Crystal record: Ta2Zr5 (I4/mmm)

This crystal was modelled from Ta2Nb5 (I4/mmm) by replacing Nb by Hf, then replacing Hf by Zr.

r2SCAN: meta-GGA DFT (our DFT code), gave the structure
HSE06: hybrid DFT (our DFT code), relaxed for itself
PBEsol: plane-wave DFT (our DFT code), relaxed for itself
PET-MAD-S 1.6: machine-learned potential, relaxed for itself

Computing times, on virtual CPUs of a shared AMD EPYC server
Method | k-points | One run
r2SCAN (our DFT code) | 10×10×10 | 82 s on 1 CPU
PBEsol (our DFT code) | 10×10×10 | 46 s on 1 CPU
r2SCAN-L (VASP) | 10×10×10 | not given
LAK (VASP) | 10×10×10 | not given
HSE06 (our DFT code) | 8×8×8 | 38 s on 8 CPUs
HISS (our DFT code) | 8×8×8 | 42 s on 8 CPUs
PET-MAD-S 1.6 | n/a | under 1 s on 1 CPU
One run is the wall time to compute the 7-atom cell from scratch, at fixed geometry with those k-points, plus any analysis of its bands, orbitals and charges, which differs between methods.

HSE06 tends to make a metal's bands too wide and its moments too large, so a GGA is often nearer to measurement. The density of states is a broadened average over interpolated bands, and can be 20% or more from the value at the Fermi level itself.

Tetragonal, I4/mmm (No. 139), with a = 3.335 Å, c = 27.441 Å
Zr 2a (0, 0, 0), 4e (0, 0, 0.1550), 4e (0, 0, 0.4224)
Ta 4e (0, 0, 0.2767)

Property | r2SCAN | HSE06 | PBEsol | PET-MAD-S 1.6
Formation energy (eV/atom) | 0.084 | 0.112 | 0.060 | 0.060
Volume per atom (Å³) | 21.80 | 21.89 | 20.90 | 21.91
Bulk modulus (GPa) | n/a | n/a | 109 | 85
Density of states at E_F (states/eV per atom) | 1.38 | 1.10 | 1.44 | n/a
Shear modulus (GPa) | n/a | n/a | 34 | 31
Debye temperature from elasticity (K) | n/a | n/a | 232 | 222
Highest phonon at Γ (cm⁻¹) | 178 | 172 | 183 | 157

It has no band gap in r2SCAN, and the states at the Fermi level are mainly Zr d. It has none in HSE06 or HISS either.

At 0 K, r2SCAN finds no imaginary vibration at the zone centre. In r2SCAN it is unstable against its elements.